Relaxed structures: MnSb2

Films of MnSb2 with (001) faces were cut to different thicknesses. Each has the bulk's composition, and bare surfaces. The in-plane lattice was held at the bulk's, and all atoms relaxed.

MnSb2 (Pa-3), spin-polarized, relaxed in r2SCAN:
{"group": "Pa-3", "cell": {"a": 6.624}, "sites": [["Mn", "4a", 0, 0, 0], ["Sb", "8c", 0.1244, 0.6244, 0.8756]]}

The (001) surface of MnSb2 (Pa-3), 6.5 Å film, spin-polarized, relaxed in PBEsol:
12
Lattice="6.469 0 0 0 6.469 0 0 0 17.8919" pbc="T T F"
Sb 5.434 1.036 7.307
Sb 2.2 2.199 7.307
Sb 4.269 4.27 7.307
Sb 1.035 5.433 7.307
Mn 3.234 0 8.353
Mn 0 3.234 8.353
Mn 0 0 9.539
Mn 3.235 3.234 9.539
Sb 2.2 1.036 10.585
Sb 5.434 2.199 10.585
Sb 1.035 4.27 10.585
Sb 4.269 5.433 10.585

The (001) surface of MnSb2 (Pa-3), 6.5 Å film, spin-polarized, relaxed in r2SCAN (doubtful):
12
Lattice="6.6243 0 0 0 6.6243 0 0 0 17.8919" pbc="T T F"
Sb 5.62 1.014 7.143
Sb 2.308 2.298 7.143
Sb 4.316 4.326 7.143
Sb 1.004 5.61 7.143
Mn 3.312 0 8.365
Mn 0 3.312 8.365
Mn 0 0 9.526
Mn 3.312 3.312 9.526
Sb 2.308 1.014 10.749
Sb 5.62 2.298 10.749
Sb 1.004 4.326 10.749
Sb 4.316 5.61 10.749

The (001) surface of MnSb2 (Pa-3), 9.7 Å film, spin-polarized, relaxed in PBEsol:
18
Lattice="6.469 0 0 0 6.469 0 0 0 21.1264" pbc="T T F"
Sb 5.439 2.287 7.001
Sb 4.264 5.521 7.001
Sb 0.936 0.278 8.074
Sb 2.299 3.512 8.074
Mn 3.412 1.197 8.574
Mn 6.292 4.431 8.574
Sb 5.486 2.25 9.967
Sb 4.218 5.484 9.967
Mn 0 0 10.563
Mn 3.234 3.234 10.563
Sb 2.251 0.984 11.159
Sb 0.983 4.219 11.159
Mn 0.177 2.037 12.552
Mn 3.057 5.272 12.552
Sb 4.17 2.957 13.052
Sb 5.533 6.191 13.052
Sb 2.205 0.948 14.126
Sb 1.03 4.182 14.126

The (001) surface of MnSb2 (Pa-3), 12.9 Å film, spin-polarized, relaxed in PBEsol:
24
Lattice="6.469 0 0 0 6.469 0 0 0 24.3609" pbc="T T F"
Sb 5.448 1.696 7.168
Sb 4.255 4.931 7.168
Sb 2.288 2.882 8.119
Sb 0.947 6.116 8.119
Mn 3.331 0.589 8.741
Mn 6.372 3.824 8.741
Sb 5.45 1.628 10.026
Sb 4.254 4.863 10.026
Mn 3.083 2.602 10.591
Mn 0.152 5.836 10.591
Sb 2.384 0.306 11.436
Sb 0.85 3.54 11.436
Sb 5.618 0.306 12.925
Sb 4.085 3.54 12.925
Mn 6.317 2.602 13.77
Mn 3.386 5.836 13.77
Sb 2.215 1.628 14.335
Sb 1.019 4.863 14.335
Mn 0.097 0.589 15.619
Mn 3.138 3.824 15.619
Sb 5.522 2.882 16.242
Sb 4.181 6.116 16.242
Sb 2.214 1.696 17.193
Sb 1.021 4.931 17.193

The (001) surface of MnSb2 (Pa-3), 12.9 Å film, spin-polarized, relaxed in r2SCAN (doubtful):
24
Lattice="6.6243 0 0 0 6.6243 0 0 0 24.3609" pbc="T T F"
Sb 5.592 1.572 7.009
Sb 4.344 4.884 7.009
Sb 2.378 2.93 7.925
Sb 0.934 6.242 7.925
Mn 3.408 0.54 8.465
Mn 6.528 3.852 8.465
Sb 5.582 1.745 9.915
Sb 4.354 5.057 9.915
Mn 3.178 2.787 10.585
Mn 0.134 6.099 10.585
Sb 2.463 0.362 11.36
Sb 0.849 3.674 11.36
Sb 5.775 0.362 13.001
Sb 4.161 3.674 13.001
Mn 6.49 2.787 13.776
Mn 3.446 6.099 13.776
Sb 2.27 1.745 14.446
Sb 1.042 5.057 14.446
Mn 0.096 0.54 15.896
Mn 3.216 3.852 15.896
Sb 5.69 2.93 16.436
Sb 4.246 6.242 16.436
Sb 2.28 1.572 17.352
Sb 1.032 4.884 17.352
